Crystal record: Ni2AuZn (Pmmn)

The starting structure is a calculated one from the Alexandria database (agm003635067).

r2SCAN: meta-GGA DFT (our DFT code), gave the structure
HSE06: hybrid DFT (our DFT code), at the r2SCAN geometry
PBEsol: plane-wave DFT (our DFT code), relaxed for itself
PET-OMat-S: machine-learned potential, relaxed for itself

Computing times, on virtual CPUs of a shared AMD EPYC server
Method | k-points | One run
r2SCAN (our DFT code) | 9×7×9 | 1.7 min on 1 CPU
r2SCAN (VASP) | 9×7×9 | not given
PBEsol (our DFT code) | 9×7×9 | 63 s on 1 CPU
r2SCAN (our DFT code, second run) | 9×7×9 | 59 s on 1 CPU
HSE06 (our DFT code) | 9×7×9 | 50 s on 12 CPUs
PET-OMat-S | n/a | under 1 s on 1 CPU
PBEsol+DMFT (w2dynamics) | 8×8×6 | not given
One run is the wall time to compute the 8-atom cell from scratch, at fixed geometry with those k-points, plus any analysis of its bands, orbitals and charges, which differs between methods. DMFT's k-points and times are for primitive cells, which can have fewer atoms, and one run covers its bands and all the iterations of its loop.

The properties listed below are for a state with no moment on Ni. HSE06 tends to make a metal's bands too wide and its moments too large, so a GGA is often nearer to measurement. The density of states is a broadened average over interpolated bands, and can be 20% or more from the value at the Fermi level itself.

The crystal is orthorhombic (Pmmn). Its primitive cell in fractional coordinates:
a, b, c = 4.266, 5.4, 4.453 Å; α, β, γ = 90°, 90°, 90°
Ni 0.5 0.7553 0.1666
Ni 0 0.7447 0.8334
Ni 0.5 0.2447 0.1666
Ni 0 0.2553 0.8334
Zn 0.5 0 0.6913
Zn 0 0.5 0.3087
Au 0.5 0.5 0.673
Au 0 0 0.327

At 0 K, PBEsol finds no imaginary vibration at the zone centre.

Property | Method and value
Formation energy (eV/atom) | r2SCAN gives −0.065, PBEsol gives −0.106, PET-OMat-S gives −0.105
Volume per atom (Å³) | r2SCAN gives 12.82, PBEsol gives 12.65, PET-OMat-S gives 13.24
Bulk modulus (GPa) | PBEsol gives 184, PET-OMat-S gives 154
Density of states at E_F (states/eV per atom) | r2SCAN gives 0.83, HSE06 gives 0.35, PBEsol gives 0.88
Shear modulus (GPa) | PBEsol gives 48, PET-OMat-S gives 40
Debye temperature from elasticity (K) | PBEsol gives 284, PET-OMat-S gives 261
Highest phonon at Γ (cm⁻¹) | PBEsol gives 243, PET-OMat-S gives 230

It has no band gap in r2SCAN, and the states at the Fermi level are mainly Ni d. It has none in HSE06 either. Dynamical mean-field theory (PBEsol+DMFT in w2dynamics; U = 8.5 eV and J = 0.93 eV on Ni d) describes the paramagnet at 600 K. Such results depend on U and J. The paramagnet is a Fermi liquid. It has a mass enhancement of 1.8 and no large unscreened d moment.